Relaxed structures: Ag2Cu3NiSn2

Hydrostatic pressure was applied to Ag2Cu3NiSn2. The atoms and the lattice relaxed at each pressure.

Ag2Cu3NiSn2 (R3m), at 1.5 GPa, relaxed in PBE (VASP):
{"group": "R3m", "cell": {"a": 4.452, "c": 22.194}, "sites": [["Ag", "3a", 0, 0, 0.1217], ["Ag", "3a", 0, 0, 0.8747], ["Cu", "3a", 0, 0, 0.2617], ["Cu", "3a", 0, 0, 0.3783], ["Cu", "3a", 0, 0, 0.739], ["Ni", "3a", 0, 0, 0.6243], ["Sn", "3a", 0, 0, 0.5031], ["Sn", "3a", 0, 0, 0.9972]]}

Ag2Cu3NiSn2 (R3m), at 3 GPa, relaxed in PBE (VASP):
{"group": "R3m", "cell": {"a": 4.434, "c": 22.066}, "sites": [["Ag", "3a", 0, 0, 0.1254], ["Ag", "3a", 0, 0, 0.878], ["Cu", "3a", 0, 0, 0.2606], ["Cu", "3a", 0, 0, 0.622], ["Cu", "3a", 0, 0, 0.7388], ["Ni", "3a", 0, 0, 0.3755], ["Sn", "3a", 0, 0, 0.0027], ["Sn", "3a", 0, 0, 0.497]]}

Ag2Cu3NiSn2 (R3m), at 4.5 GPa, relaxed in PBE (VASP):
{"group": "R3m", "cell": {"a": 4.418, "c": 21.951}, "sites": [["Ag", "3a", 0, 0, 0.1222], ["Ag", "3a", 0, 0, 0.8745], ["Cu", "3a", 0, 0, 0.2608], ["Cu", "3a", 0, 0, 0.3779], ["Cu", "3a", 0, 0, 0.7398], ["Ni", "3a", 0, 0, 0.6245], ["Sn", "3a", 0, 0, 0.503], ["Sn", "3a", 0, 0, 0.9974]]}
